Trigonal Hg3Mg4Se7 from first principles

This crystal was modelled from Cd3Zn4Se7 (R3; itself made from ZnSe by substitution) by replacing Cd by Hg, then replacing Zn by Mg.

The geometry is from HSE06 (our DFT code, 420 eV cutoff) under symmetry constraints. Values from r2SCAN (our DFT code) and the machine-learned potential PET-OMat-S follow a separate relaxation.

Computing times, on virtual CPUs of a shared Intel Xeon server
Method | k-points | One run
HSE06 (our DFT code) | 2×2×2 | 82 s on 2 CPUs
r2SCAN (our DFT code) | 4×4×4 | 2.7 min on 1 CPU
mBJ (VASP) | 4×4×4 | not given
DD-r2SCANH (VASP) | 2×2×2 | not given
PET-OMat-S | n/a | under 1 s on 1 CPU
One run is the wall time to compute the 14-atom cell from scratch, at fixed geometry with those k-points, plus any analysis of its bands, orbitals and charges, which differs between methods. One run of DD-r2SCANH (VASP) leaves out the run for its permittivity. Semilocal runs correct the energies, forces and stresses of HSE06 (our DFT code) for a coarse k-mesh, and a single run's time leaves them out.

Spin-orbit coupling is left out of the properties listed below, though the crystal holds Hg. The HSE06 k-mesh is coarse, which can put its gap about 0.05 eV off.

Property | Method and value
Band gap (eV) | HSE06 gives 1.80, r2SCAN gives 1.36
Formation energy (eV/atom) | HSE06 gives −0.936, r2SCAN gives −0.937, PET-OMat-S gives −0.788
Volume per atom (Å³) | HSE06 gives 27.63, r2SCAN gives 27.60, PET-OMat-S gives 28.50
Bulk modulus (GPa) | PET-OMat-S gives 44

In HSE06 the gap is direct. LDA in the program VASP disagrees on the band gap, giving 0.75 eV. SOGGA typically makes a semiconductor's gap 1.2 eV too narrow. SOGGA in the program VASP disagrees on the band gap, giving 0.84 eV. Local-orbital PBEsol in the program CP2K has no result, as it failed a test of convergence.

At 0 K, HSE06 finds no imaginary vibration at the zone centre.

data_Hg3Mg4Se7
_symmetry_space_group_name_H-M 'R3'
_symmetry_Int_Tables_number 146
_cell_length_a 11.311
_cell_length_b 11.311
_cell_length_c 10.472
_cell_angle_alpha 90
_cell_angle_beta 90
_cell_angle_gamma 120
loop_
_atom_site_label
_atom_site_fract_x
_atom_site_fract_y
_atom_site_fract_z
Mg1 0.1417 0.4274 0.2844
Mg2 0 0 0.2905
Se1 0.4349 0.287 0.0305
Se2 0.1404 0.4342 0.0381
Se3 0 0 0.0444
Hg1 0.426 0.2834 0.2853